Relaxed structures from a DFT study of interstitial B in GeO2 (P3121)

They can include metastable forms and reference structures, such as a clean host or a free molecule. Learned potentials proposed many of the starting structures, and made any amorphous part.

A periodic cell (BGe54O108, charge +3), relaxed in r2SCAN:
163
Lattice="7.4813 -4.3193 -11.3487 0 8.6387 -11.3487 7.4813 4.3193 11.3487" pbc="T T T"
O 5.804 4.73 -19.331
O 8.087 2.54 -17.458
Ge 6.412 2.251 -16.988
O 5.807 3.826 -16.49
O 3.723 5.581 -15.68
O 8.814 5.591 -15.506
Ge 4.711 4.217 -15.167
Ge 7.146 -0.225 -15.149
Ge 9.75 4.143 -15.127
O 8.645 2.874 -14.656
O 6.173 7.248 -14.705
O 11.496 7.303 -14.533
O 10.884 4.456 -13.769
O 8.127 0.207 -13.733
O 5.656 4.627 -13.728
B 12.476 7.576 -13.621
Ge 8.737 1.78 -13.261
Ge 6.243 6.211 -13.274
O 5.512 1.66 -12.776
O 3.022 6.003 -12.705
O 7.908 5.984 -12.718
O 12.682 6.459 -12.661
Ge 11.089 5.454 -12.387
O 7.987 2.591 -11.892
O 5.487 6.987 -11.879
O 10.299 6.875 -11.793
Ge 8.793 -1.955 -11.391
Ge 6.306 2.398 -11.384
Ge 3.834 6.749 -11.321
Ge 8.575 6.807 -11.324
Ge 13.911 6.856 -11.236
O 10.759 4.137 -11.058
O 8.158 -0.372 -10.952
O 5.714 3.981 -10.902
O 8.095 8.41 -10.858
O 3.227 8.322 -10.802
O 13.298 8.396 -10.731
O 13.557 5.56 -10.118
O 6.158 1.357 -9.962
O 11.17 1.504 -9.956
O 8.654 -2.918 -9.911
O 3.683 5.691 -9.922
O 8.536 5.704 -9.934
Ge 7.213 0.026 -9.515
Ge 4.733 4.35 -9.477
Ge 9.665 4.46 -9.48
Ge 2.209 8.711 -9.413
Ge 7.151 8.794 -9.398
Ge 12.224 8.758 -9.357
O 8.752 3.021 -9.127
O 6.226 -1.325 -8.963
O 3.7 3.02 -8.976
O 6.163 7.41 -8.951
O 11.231 7.36 -8.961
O 1.166 7.376 -8.929
O 10.809 4.73 -8.193
O 8.273 0.404 -8.149
O 5.802 4.718 -8.117
O 8.271 9.073 -8.066
O 3.181 9.137 -7.979
Ge 8.89 1.979 -7.687
Ge 3.928 1.946 -7.593
Ge 1.403 6.263 -7.567
Ge 6.414 6.283 -7.607
Ge 11.433 6.277 -7.582
Ge 6.47 -2.341 -7.55
O 10.584 1.775 -7.249
O 8.169 -2.578 -7.051
O 5.611 1.716 -7.131
O 3.095 6.041 -7.141
O 8.101 6.047 -7.146
O 13.102 5.991 -7.121
O 5.615 10.248 -7.1
O 8.1 2.646 -6.256
O 3.111 2.609 -6.17
O 13.053 2.625 -6.178
O 5.602 6.931 -6.178
O 10.597 6.881 -6.159
O 5.684 -1.695 -6.111
O 10.653 -1.631 -5.961
Ge 11.356 2.399 -5.788
Ge 3.988 -1.954 -5.682
Ge 1.446 2.321 -5.692
Ge 6.433 2.386 -5.722
Ge 3.933 6.651 -5.71
Ge 8.909 6.666 -5.701
Ge 8.845 -1.996 -5.554
O 3.343 -0.398 -5.189
O 0.735 3.845 -5.18
O 5.801 3.936 -5.182
O 10.752 3.911 -5.166
O 3.287 8.216 -5.18
O 8.328 8.253 -5.199
O 8.38 -0.401 -5.028
Ge 11.583 -0.504 -4.755
O 11.021 1.126 -4.569
O 1.231 1.241 -4.315
O 6.216 1.298 -4.346
O 13.609 5.447 -4.302
O 3.699 5.594 -4.32
O 8.657 5.587 -4.326
O 6.284 9.967 -4.318
Ge 2.295 -0.062 -3.81
Ge 4.735 4.26 -3.813
Ge 9.686 4.262 -3.795
Ge 7.274 8.587 -3.834
Ge 7.199 -0.015 -3.742
O 6.198 7.27 -3.394
O 8.722 11.553 -3.359
O 13.641 2.687 -3.34
O 3.687 2.936 -3.326
O 8.661 2.907 -3.336
O 11.122 7.226 -3.346
O 3.248 0.314 -2.369
O 10.67 4.626 -2.377
O 5.684 4.679 -2.375
O 8.133 0.354 -2.294
O 8.136 8.991 -2.34
O 13.252 0.015 -2.199
Ge 6.362 6.245 -1.97
Ge 13.804 1.699 -1.885
Ge 3.84 1.905 -1.898
Ge 8.782 1.936 -1.861
Ge 11.319 6.199 -1.921
Ge 8.868 10.536 -1.931
O 0.513 1.531 -1.383
O 10.448 1.644 -1.372
O 5.51 1.709 -1.377
O 2.949 5.928 -1.414
O 8.001 6.009 -1.404
O 5.46 7.088 -0.667
O 12.975 2.484 -0.553
O 7.998 11.326 -0.59
O 2.984 2.612 -0.523
O 7.971 2.72 -0.5
O 10.521 6.951 -0.538
Ge 3.85 6.677 -0.126
Ge 11.3 2.39 -0.02
Ge 6.299 2.48 -0.004
Ge 8.856 6.728 -0.033
O 5.598 4.043 0.439
O 10.757 3.994 0.44
O 8.223 8.305 0.436
O 11.141 1.375 1.425
O 8.683 5.687 1.382
O 6.118 1.5 1.469
Ge 7.222 8.644 1.843
Ge 4.698 4.447 1.898
Ge 9.76 4.377 1.853
O 8.744 3.021 2.335
O 6.188 7.322 2.349
O 3.629 3.169 2.518
O 8.213 9.05 3.237
O 5.757 4.735 3.267
O 10.777 4.702 3.255
Ge 9.021 1.969 3.716
Ge 3.984 1.99 3.762
Ge 6.428 6.288 3.766
O 10.686 1.707 4.215
O 8.093 6.003 4.23
O 8.192 2.648 5.136
Ge 6.549 2.312 5.594
O 5.736 3.839 5.989

A periodic cell (BGe54O108, charge +1), relaxed in r2SCAN:
163
Lattice="7.4813 -4.3193 -11.3487 0 8.6387 -11.3487 7.4813 4.3193 11.3487" pbc="T T T"
O 8.061 2.639 -17.537
Ge 6.376 2.435 -17.072
O 5.728 3.983 -16.55
O 6.171 1.366 -15.685
O 8.704 5.631 -15.57
O 3.676 5.665 -15.617
Ge 7.197 0.026 -15.198
Ge 4.717 4.325 -15.144
Ge 9.76 4.295 -15.135
O 6.165 7.32 -14.651
O 8.718 2.977 -14.618
O 8.179 0.348 -13.766
O 10.806 4.785 -13.802
O 5.723 4.683 -13.739
Ge 6.35 6.252 -13.259
Ge 8.854 1.878 -13.241
B 11.31 7.158 -12.935
O 5.558 1.704 -12.764
O 8.028 6.014 -12.78
O 3.021 6.022 -12.727
O 12.627 6.594 -12.703
O 10.508 7.08 -11.875
O 8.055 2.611 -11.847
O 5.539 6.939 -11.847
Ge 6.372 2.392 -11.358
Ge 8.843 6.744 -11.411
Ge 3.873 6.706 -11.339
Ge 13.794 6.898 -11.306
O 10.85 3.797 -10.948
O 5.725 3.956 -10.882
O 8.256 -0.332 -10.847
O 3.251 8.275 -10.843
O 8.216 8.28 -10.844
O 13.305 8.454 -10.704
O 13.539 5.584 -10.159
O 8.82 5.627 -10.052
O 8.705 -2.963 -9.919
O 11.127 1.175 -9.879
O 6.184 1.347 -9.948
O 3.678 5.639 -9.946
Ge 9.829 4.276 -9.568
Ge 4.712 4.294 -9.474
Ge 7.235 0.027 -9.449
Ge 2.24 8.643 -9.444
Ge 7.22 8.609 -9.424
Ge 12.182 8.774 -9.362
O 6.213 -1.316 -8.956
O 3.673 2.964 -8.976
O 8.758 2.989 -9.027
O 6.207 7.247 -8.968
O 1.177 7.305 -9.008
O 11.176 7.379 -8.995
O 10.837 4.679 -8.175
O 8.255 0.386 -8.055
O 5.746 4.626 -8.081
O 3.221 8.924 -7.999
O 8.231 8.991 -8.031
O 13.158 9.088 -7.94
Ge 3.877 1.912 -7.568
Ge 8.909 1.956 -7.599
Ge 1.36 6.245 -7.602
Ge 6.377 6.183 -7.57
Ge 11.398 6.258 -7.645
Ge 6.369 -2.31 -7.507
O 13.084 6.089 -7.169
O 5.55 1.632 -7.096
O 10.57 1.694 -7.086
O 3.021 5.942 -7.085
O 8.064 5.94 -7.119
O 8.03 -2.615 -7.021
O 5.541 10.211 -6.951
O 3.058 2.617 -6.168
O 13.065 2.599 -6.17
O 8.054 2.656 -6.22
O 5.544 6.864 -6.168
O 10.579 6.871 -6.206
O 10.558 -1.755 -6.074
O 5.522 -1.596 -6.137
Ge 3.855 -1.901 -5.662
Ge 1.378 2.39 -5.694
Ge 6.392 2.357 -5.724
Ge 11.387 2.39 -5.689
Ge 3.86 6.632 -5.692
Ge 8.913 6.608 -5.73
Ge 8.867 -1.944 -5.617
O 5.685 3.907 -5.276
O 3.195 -0.345 -5.177
O 0.748 3.968 -5.227
O 10.735 3.954 -5.211
O 3.263 8.218 -5.195
O 8.284 8.189 -5.24
O 8.264 -0.362 -5.146
O 1.139 1.342 -4.29
O 6.221 1.357 -4.279
O 11.17 1.359 -4.272
O 3.717 5.612 -4.252
O 8.697 5.613 -4.286
O 6.207 9.794 -4.153
Ge 2.176 0.01 -3.784
Ge 7.225 0.008 -3.766
Ge 4.717 4.221 -3.837
Ge 9.749 4.288 -3.782
Ge 7.341 8.472 -3.799
Ge 12.186 0.07 -3.659
O 3.664 2.919 -3.306
O 8.698 2.969 -3.285
O 13.627 3.038 -3.322
O 6.261 7.158 -3.259
O 11.149 7.319 -3.299
O 8.629 11.61 -3.314
O 11.047 -1.026 -2.846
O 5.812 4.481 -2.467
O 3.159 0.342 -2.354
O 10.765 4.677 -2.392
O 8.266 8.953 -2.374
O 8.213 0.357 -2.342
O 13.254 0.479 -2.317
Ge 3.853 1.888 -1.88
Ge 8.861 1.923 -1.87
Ge 13.859 2.07 -1.864
Ge 6.453 5.998 -1.894
Ge 11.362 6.259 -1.9
Ge 8.852 10.558 -1.918
Ge 5.005 8.951 -1.841
O 5.523 1.603 -1.392
O 10.539 1.703 -1.372
O 0.554 1.766 -1.374
O 3.039 5.88 -1.408
O 8.128 5.886 -1.401
O 7.936 11.271 -0.58
O 3.079 2.628 -0.474
O 8.014 2.598 -0.474
O 13.001 2.768 -0.483
O 5.569 6.6 -0.479
O 10.538 6.948 -0.492
Ge 6.345 2.305 0.007
Ge 1.407 2.415 0.029
Ge 11.336 2.473 0.006
Ge 3.879 6.461 0.027
Ge 8.875 6.67 0.009
O 8.151 8.23 0.405
O 5.703 3.869 0.507
O 10.617 4.002 0.486
O 6.16 1.285 1.437
O 11.152 1.44 1.43
O 8.637 5.676 1.446
Ge 7.157 8.644 1.807
Ge 9.654 4.321 1.936
Ge 4.75 4.203 1.955
O 6.122 7.321 2.35
O 3.723 2.876 2.47
O 8.593 3.015 2.454
O 8.159 9.036 3.2
O 5.777 4.656 3.317
O 10.711 4.665 3.305
Ge 6.38 6.255 3.744
Ge 8.811 1.933 3.836
Ge 3.878 1.83 3.881
O 8.057 6.04 4.23
O 10.499 1.72 4.295
O 7.99 2.56 5.275
Ge 6.335 2.275 5.808
O 5.646 3.804 6.324

A periodic cell (BGe54O108, charge -1), relaxed in r2SCAN:
163
Lattice="7.4813 -4.3193 -11.3487 0 8.6387 -11.3487 7.4813 4.3193 11.3487" pbc="T T T"
O 8.027 2.684 -17.532
Ge 6.35 2.496 -17.038
O 5.814 4.139 -16.663
O 3.881 6.169 -15.659
O 6.127 1.496 -15.592
O 8.644 5.68 -15.592
Ge 4.764 4.686 -15.366
Ge 7.128 0.112 -15.125
Ge 9.675 4.332 -15.129
O 6.234 7.295 -14.67
O 8.642 2.996 -14.637
O 11.202 7.258 -14.615
O 5.627 4.73 -13.827
O 8.177 0.403 -13.734
O 10.667 4.655 -13.705
Ge 8.82 1.955 -13.216
Ge 11.342 6.203 -13.21
Ge 6.306 6.257 -13.24
O 2.878 6.053 -12.891
O 5.489 1.601 -12.666
O 7.945 5.946 -12.686
O 5.403 6.945 -11.899
O 10.473 6.929 -11.853
O 7.984 2.655 -11.828
Ge 3.701 6.7 -11.476
Ge 8.846 -1.877 -11.353
Ge 6.311 2.388 -11.328
Ge 11.322 2.352 -11.324
Ge 8.816 6.678 -11.334
Ge 13.852 6.722 -11.333
O 8.23 -0.295 -10.875
O 10.666 3.924 -10.871
O 5.668 3.966 -10.879
O 3.17 8.288 -10.915
O 8.186 8.254 -10.869
O 13.21 8.29 -10.86
O 3.581 5.649 -10.049
O 8.699 -2.91 -9.925
O 11.135 1.31 -9.902
O 6.186 1.393 -9.869
O 8.666 5.649 -9.902
O 13.699 5.686 -9.908
Ge 7.22 0.034 -9.464
Ge 4.664 4.381 -9.48
Ge 12.203 8.637 -9.453
Ge 2.23 8.677 -9.476
Ge 9.697 4.295 -9.448
Ge 7.224 8.648 -9.441
O 6.226 -1.362 -9.067
O 6.187 7.319 -8.956
O 11.195 7.269 -9.007
O 1.164 7.359 -8.985
O 8.663 2.968 -8.937
O 3.637 3.083 -8.895
O 10.768 4.628 -8.084
O 5.691 4.743 -8.087
O 3.258 8.993 -8.072
O 8.276 8.966 -8.054
O 8.21 0.349 -8.032
O 3.304 0.405 -8.027
O 13.197 9.044 -8.049
Ge 6.363 -2.339 -7.606
Ge 11.363 6.212 -7.603
Ge 1.358 6.298 -7.585
Ge 8.855 1.911 -7.534
Ge 3.837 2.013 -7.516
Ge 6.356 6.277 -7.538
O 13.033 6.045 -7.064
O 3.032 6.069 -7.088
O 8.006 -2.628 -7.047
O 10.521 1.641 -7.045
O 5.5 1.741 -7.004
O 7.998 5.99 -6.984
O 5.561 10.238 -6.973
O 5.554 -1.436 -6.316
O 10.502 6.912 -6.257
O 3.015 2.788 -6.15
O 5.524 6.997 -6.159
O 10.524 -1.719 -6.149
O 8.033 2.636 -6.149
O 13.038 2.574 -6.144
Ge 3.869 -1.567 -5.817
Ge 8.849 -1.924 -5.666
Ge 11.371 2.326 -5.657
Ge 3.849 6.779 -5.692
Ge 6.364 2.431 -5.633
Ge 1.345 2.551 -5.643
Ge 8.872 6.72 -5.622
O 3.124 -0.055 -5.31
O 8.253 -0.336 -5.188
O 10.759 3.895 -5.161
O 5.75 4.014 -5.166
O 0.63 4.106 -5.215
O 3.184 8.333 -5.205
O 8.256 8.274 -5.093
O 11.187 1.264 -4.259
O 3.699 5.754 -4.266
O 6.2 1.36 -4.234
O 1.191 1.579 -4.183
O 8.812 5.618 -4.226
O 6.332 9.871 -4.135
O 10.881 7.913 -3.939
Ge 12.245 -0.058 -3.773
Ge 7.244 0.016 -3.78
Ge 2.202 0.181 -3.796
Ge 4.736 4.421 -3.776
Ge 9.783 4.234 -3.726
Ge 7.641 8.734 -3.448
O 8.682 2.918 -3.297
O 3.689 3.104 -3.274
O 13.602 3.067 -3.295
O 6.419 7.511 -2.989
B 10.265 7.499 -2.815
O 13.244 0.397 -2.394
O 3.297 0.456 -2.44
O 5.744 4.775 -2.386
O 9.039 7.776 -2.416
O 8.222 0.329 -2.349
O 10.784 4.471 -2.29
Ge 8.648 10.564 -2.098
Ge 8.859 1.896 -1.864
Ge 3.886 2.016 -1.896
Ge 13.819 1.986 -1.901
Ge 6.443 6.267 -1.764
Ge 11.233 6.12 -1.677
O 10.515 1.607 -1.355
O 5.546 1.744 -1.39
O 0.525 1.752 -1.388
O 3.004 5.991 -1.37
O 5.506 10.267 -1.315
O 7.956 5.688 -1.078
O 8.002 11.274 -0.571
O 8.047 2.592 -0.459
O 12.976 2.641 -0.493
O 3.04 2.674 -0.49
O 5.518 6.916 -0.395
O 10.562 6.52 -0.053
Ge 6.37 2.404 0.024
Ge 11.315 2.371 0.023
Ge 8.828 6.58 0.172
O 5.712 3.961 0.504
O 8.187 8.204 0.475
O 10.642 3.899 0.553
O 6.184 1.348 1.431
O 11.147 1.317 1.431
O 8.58 5.634 1.655
Ge 4.728 4.317 1.927
Ge 7.225 8.64 1.896
Ge 9.696 4.316 1.986
O 3.732 2.964 2.438
O 8.652 2.976 2.44
O 6.168 7.339 2.429
O 5.774 4.681 3.301
O 8.252 9.029 3.281
Ge 3.917 1.895 3.835
Ge 8.856 1.904 3.821
Ge 6.4 6.244 3.794
O 10.559 1.797 4.275
O 8.061 6.06 4.339
O 8.051 2.573 5.226
Ge 6.415 2.244 5.804
O 5.744 3.844 6.179
O 8.597 3.227 8.013

A periodic cell (BGe54O108, atomic moments summing to 0.8 μB), relaxed in r2SCAN:
163
Lattice="7.4813 -4.3193 -11.3487 0 8.6387 -11.3487 7.4813 4.3193 11.3487" pbc="T T T"
O 8.102 2.598 -17.531
Ge 6.419 2.309 -17.11
O 5.673 3.859 -16.684
O 6.217 1.326 -15.651
O 8.662 5.636 -15.647
Ge 9.728 4.326 -15.158
Ge 7.242 0.012 -15.099
O 6.16 7.251 -14.655
O 8.693 3.006 -14.613
O 11.157 7.339 -14.644
O 10.766 4.692 -13.782
O 5.617 4.802 -13.735
O 8.167 0.431 -13.649
B 5.241 3.515 -13.573
Ge 11.391 6.254 -13.269
Ge 8.962 1.943 -13.23
Ge 6.385 6.278 -13.207
O 5.871 2.581 -12.802
O 8.04 5.932 -12.713
O 3.079 6.018 -12.718
O 10.562 6.906 -11.854
O 5.568 7 -11.819
O 8.36 2.657 -11.713
Ge 8.909 6.629 -11.331
Ge 3.902 6.728 -11.326
Ge 6.678 2.68 -11.216
O 10.771 3.893 -10.973
O 8.226 -0.38 -10.876
O 8.258 8.19 -10.847
O 13.226 8.222 -10.85
O 3.255 8.291 -10.846
O 6.036 4.186 -10.596
O 6.221 1.385 -10.103
O 11.173 1.287 -9.97
O 13.755 5.58 -9.986
O 8.66 -2.999 -9.935
O 8.774 5.568 -9.928
O 3.74 5.664 -9.923
Ge 7.197 0.027 -9.505
Ge 9.803 4.193 -9.528
Ge 2.228 8.632 -9.451
Ge 7.249 8.573 -9.456
Ge 12.201 8.506 -9.435
Ge 4.818 4.41 -9.326
O 6.123 -1.277 -9.004
O 8.664 2.944 -8.998
O 3.771 3.04 -8.97
O 11.233 7.125 -8.978
O 1.216 7.274 -8.984
O 6.247 7.228 -8.919
O 10.941 4.391 -8.199
O 8.186 0.354 -8.08
O 13.204 9.017 -8.078
O 3.229 8.987 -8.042
O 8.24 8.963 -8.042
O 5.756 4.714 -7.862
Ge 6.336 -2.361 -7.617
Ge 3.866 1.931 -7.601
Ge 8.841 1.907 -7.574
Ge 11.37 6.018 -7.554
Ge 1.441 6.218 -7.586
Ge 6.472 6.269 -7.454
O 8.005 -2.611 -7.11
O 5.533 1.665 -7.106
O 13.121 5.876 -7.147
O 3.12 6.007 -7.093
O 10.494 1.628 -7.04
O 8.174 6.099 -6.975
O 5.522 -1.681 -6.201
O 10.51 -1.707 -6.167
O 3.052 2.605 -6.186
O 7.999 2.62 -6.197
O 12.983 2.667 -6.182
O 5.603 6.969 -6.086
Ge 3.842 -1.892 -5.734
Ge 8.828 -1.939 -5.7
Ge 1.386 2.39 -5.663
Ge 6.337 2.35 -5.686
Ge 11.31 2.417 -5.683
Ge 3.91 6.695 -5.671
O 10.538 7.212 -5.61
Ge 8.809 6.769 -5.466
O 8.196 -0.375 -5.206
O 3.255 -0.339 -5.175
O 5.728 3.915 -5.168
O 10.6 3.96 -5.203
O 3.243 8.257 -5.212
O 0.812 3.962 -5.122
O 8.073 8.318 -5.109
Ge 11.573 8.226 -4.549
O 11.035 9.891 -4.434
O 1.188 1.329 -4.264
O 6.106 1.266 -4.31
O 11.189 1.384 -4.251
O 3.695 5.633 -4.277
O 8.574 5.606 -4.172
O 6.101 10.051 -4.209
Ge 2.235 0.006 -3.773
Ge 7.172 -0.039 -3.805
Ge 12.203 0.019 -3.808
Ge 4.736 4.308 -3.764
Ge 9.597 4.221 -3.749
Ge 7.109 8.712 -3.681
O 8.555 2.824 -3.388
O 3.676 2.994 -3.265
O 8.7 11.612 -3.299
O 13.67 3.016 -3.239
O 6.111 7.349 -3.206
O 11.67 7.384 -3.002
O 8.152 0.28 -2.374
O 13.275 0.329 -2.438
O 3.238 0.359 -2.366
O 5.788 4.663 -2.394
O 8.231 9.027 -2.355
O 10.504 4.39 -2.294
Ge 3.878 1.923 -1.876
Ge 8.822 1.851 -1.934
Ge 13.854 1.892 -1.886
Ge 6.426 6.221 -1.877
Ge 8.896 10.584 -1.875
O 3.165 5.942 -1.475
O 10.473 1.5 -1.416
O 0.568 1.691 -1.398
O 5.55 1.666 -1.397
O 8.102 6.009 -1.439
O 5.58 10.317 -1.423
Ge 11.658 5.14 -1.085
O 12.961 2.445 -0.464
O 3.062 2.608 -0.467
O 8.052 2.553 -0.501
O 8.066 11.304 -0.496
O 10.676 6.594 -0.429
O 5.635 6.853 -0.432
Ge 11.285 2.151 0.002
Ge 6.384 2.331 0.011
Ge 1.386 2.372 0.01
Ge 3.941 6.636 -0.038
Ge 8.984 6.639 -0.039
Ge 6.404 10.994 -0.008
O 10.66 3.753 0.491
O 5.764 3.897 0.514
O 8.369 8.221 0.472
O 11.088 1.152 1.424
O 6.194 1.251 1.398
O 8.632 5.585 1.36
Ge 4.744 4.293 1.899
Ge 9.653 4.268 1.88
Ge 7.325 8.579 1.854
O 3.699 2.962 2.385
O 8.588 2.967 2.385
O 6.243 7.285 2.356
O 10.717 4.69 3.225
O 5.728 4.69 3.308
O 8.316 8.96 3.275
Ge 3.866 1.913 3.794
Ge 8.818 1.912 3.779
Ge 6.349 6.268 3.789
O 10.523 1.768 4.185
O 5.537 1.664 4.294
O 8.016 6.023 4.304
O 8.027 2.584 5.209
Ge 6.342 2.395 5.685
O 5.7 3.975 6.113

A periodic cell (BGe54O108, charge +2, atomic moments summing to 0.8 μB), relaxed in r2SCAN:
163
Lattice="7.4813 -4.3193 -11.3487 0 8.6387 -11.3487 7.4813 4.3193 11.3487" pbc="T T T"
O 8.169 2.592 -17.548
Ge 6.522 2.282 -17.087
O 5.716 3.829 -16.759
O 8.66 5.588 -15.656
O 6.248 1.331 -15.635
Ge 9.735 4.292 -15.154
Ge 7.239 -0.031 -15.105
O 8.695 2.944 -14.681
O 6.116 7.132 -14.676
O 11.133 7.271 -14.637
B 5.069 3.37 -13.663
O 5.699 4.554 -13.721
O 10.697 4.651 -13.716
O 8.117 0.409 -13.633
Ge 8.898 1.94 -13.248
Ge 6.311 6.141 -13.233
Ge 11.32 6.224 -13.227
O 5.452 2.346 -12.767
O 7.981 5.907 -12.729
O 3.004 5.995 -12.72
O 8.141 2.748 -11.85
O 5.501 6.883 -11.861
O 10.48 6.903 -11.827
Ge 8.801 6.67 -11.359
Ge 8.826 -1.921 -11.339
Ge 11.345 2.4 -11.303
Ge 6.506 2.633 -11.275
Ge 3.83 6.721 -11.338
Ge 13.804 6.713 -11.333
O 8.198 -0.342 -10.88
O 8.178 8.247 -10.886
O 3.241 8.307 -10.868
O 13.12 8.269 -10.854
O 10.757 3.977 -10.772
O 5.865 4.148 -10.707
O 6.119 1.337 -10.148
O 8.639 -2.975 -9.935
O 11.144 1.334 -9.914
O 3.659 5.684 -9.91
O 8.658 5.669 -9.906
O 13.647 5.683 -9.903
Ge 7.177 0.047 -9.504
Ge 7.196 8.622 -9.469
Ge 2.233 8.674 -9.461
Ge 9.697 4.344 -9.412
Ge 4.741 4.418 -9.354
Ge 12.169 8.658 -9.427
O 6.119 -1.264 -8.993
O 3.734 3.027 -8.971
O 1.228 7.306 -8.989
O 8.641 3.018 -8.937
O 6.204 7.267 -8.936
O 11.126 7.363 -8.812
O 8.16 0.408 -8.089
O 3.239 9.006 -8.051
O 8.218 8.986 -8.068
O 13.198 9.065 -8.067
O 5.761 4.702 -7.943
O 10.628 4.738 -7.937
Ge 6.366 -2.324 -7.594
Ge 3.869 1.946 -7.58
Ge 1.512 6.235 -7.622
Ge 8.837 1.937 -7.545
Ge 11.437 6.224 -7.525
Ge 6.432 6.266 -7.507
O 8.03 -2.6 -7.113
O 5.54 1.672 -7.105
O 10.515 1.701 -7.077
O 13.08 5.87 -7.073
O 3.177 6.008 -7.103
O 8.132 6.027 -7.013
O 5.518 -1.684 -6.178
O 10.531 -1.705 -6.151
O 3.051 2.598 -6.163
O 13.019 2.619 -6.152
O 8.014 2.586 -6.128
O 5.638 6.943 -6.086
O 10.628 6.998 -5.945
Ge 3.822 -1.899 -5.779
Ge 8.856 -1.962 -5.684
Ge 6.339 2.312 -5.656
Ge 1.381 2.358 -5.661
Ge 11.349 2.363 -5.666
Ge 3.941 6.691 -5.655
Ge 8.818 6.643 -5.53
O 8.173 -0.421 -5.185
O 5.729 3.883 -5.15
O 3.291 8.256 -5.188
O 3.251 -0.388 -5.124
O 0.79 3.935 -5.138
O 10.711 3.927 -5.144
O 8.311 8.243 -5.054
Ge 11.584 8.147 -4.746
O 10.969 9.761 -4.591
O 6.096 1.22 -4.287
O 1.158 1.293 -4.271
O 11.147 1.307 -4.266
O 3.688 5.619 -4.277
O 6.166 9.934 -4.272
O 8.781 5.621 -4.121
Ge 7.118 -0.129 -3.801
Ge 2.188 -0.033 -3.754
Ge 12.173 -0.035 -3.773
Ge 4.693 4.263 -3.775
Ge 9.746 4.198 -3.69
Ge 7.185 8.623 -3.717
O 8.623 2.906 -3.288
O 3.623 2.952 -3.292
O 13.635 2.992 -3.283
O 6.168 7.256 -3.293
O 8.647 11.57 -3.295
O 11.542 7.33 -3.185
O 8.097 0.25 -2.377
O 13.16 0.349 -2.356
O 5.685 4.636 -2.362
O 3.172 0.337 -2.339
O 10.821 4.435 -2.324
O 8.18 8.983 -2.309
Ge 8.737 1.813 -1.902
Ge 3.821 1.908 -1.879
Ge 13.789 1.919 -1.888
Ge 6.303 6.204 -1.874
Ge 8.811 10.562 -1.852
O 10.408 1.527 -1.398
O 0.486 1.702 -1.367
O 5.493 1.67 -1.392
O 3.066 6.009 -1.369
O 7.971 5.959 -1.372
O 5.511 10.319 -1.379
Ge 11.406 5.294 -0.897
O 3.011 2.632 -0.487
O 7.984 2.562 -0.494
O 12.874 2.646 -0.539
O 5.527 6.948 -0.473
O 7.99 11.3 -0.474
O 10.459 6.736 -0.445
Ge 11.233 2.25 -0.037
Ge 6.307 2.367 0.012
Ge 8.755 6.705 0.012
O 10.577 3.889 0.438
O 5.71 3.946 0.5
O 8.203 8.301 0.486
O 6.135 1.305 1.418
O 11.07 1.306 1.424
O 8.559 5.665 1.437
Ge 4.709 4.32 1.907
Ge 9.593 4.345 1.922
Ge 7.218 8.667 1.913
O 3.671 2.988 2.396
O 8.569 2.998 2.353
O 6.168 7.347 2.41
O 10.717 4.705 3.223
O 5.734 4.69 3.298
O 8.285 9.005 3.284
Ge 8.801 1.935 3.749
Ge 3.877 1.931 3.793
Ge 6.361 6.257 3.789
O 10.52 1.815 4.109
O 5.553 1.691 4.279
O 8.037 6.015 4.276
O 8.044 2.592 5.199
Ge 6.362 2.374 5.691
O 5.735 3.936 6.193
